Relaxed structures: SnGe2Si9

In SnGe2Si9, a fraction x of the Ge atoms was replaced by C. Every composition used one cell of 12 atoms with 2 of these sites, and the atoms and the lattice relaxed.

SnC2Si9 (Cm), relaxed in r2SCAN:
{"group": "Cm", "cell": {"a": 15.83, "b": 3.411, "c": 7.977, "beta": 110.57}, "sites": [["C", "2a", 0.1677, 0, 0.1062], ["C", "2a", 0.2451, 0, 0.293], ["Si", "2a", 0.0219, 0.5, 0.2762], ["Si", "2a", 0.0951, 0.5, 0.0689], ["Si", "2a", 0.213, 0, 0.9097], ["Si", "2a", 0.2312, 0, 0.524], ["Si", "2a", 0.3166, 0.5, 0.3567], ["Si", "2a", 0.3167, 0.5, 0.926], ["Si", "2a", 0.3732, 0.5, 0.6852], ["Si", "2a", 0.4223, 0.5, 0.2132], ["Si", "2a", 0.4859, 0, 0.7726], ["Sn", "2a", 0.1115, 0.5, 0.6181]]}

SnC2Si9 (Cm), relaxed in PBEsol:
{"group": "Cm", "cell": {"a": 16.039, "b": 3.31, "c": 7.976, "beta": 111.34}, "sites": [["C", "2a", 0.1686, 0, 0.103], ["C", "2a", 0.246, 0, 0.2873], ["Si", "2a", 0.0316, 0.5, 0.2855], ["Si", "2a", 0.0966, 0.5, 0.0664], ["Si", "2a", 0.2135, 0, 0.9079], ["Si", "2a", 0.2271, 0, 0.5173], ["Si", "2a", 0.3174, 0.5, 0.3529], ["Si", "2a", 0.3194, 0.5, 0.9289], ["Si", "2a", 0.3656, 0.5, 0.6792], ["Si", "2a", 0.4249, 0.5, 0.2164], ["Si", "2a", 0.4818, 0, 0.7748], ["Sn", "2a", 0.1076, 0.5, 0.6306]]}
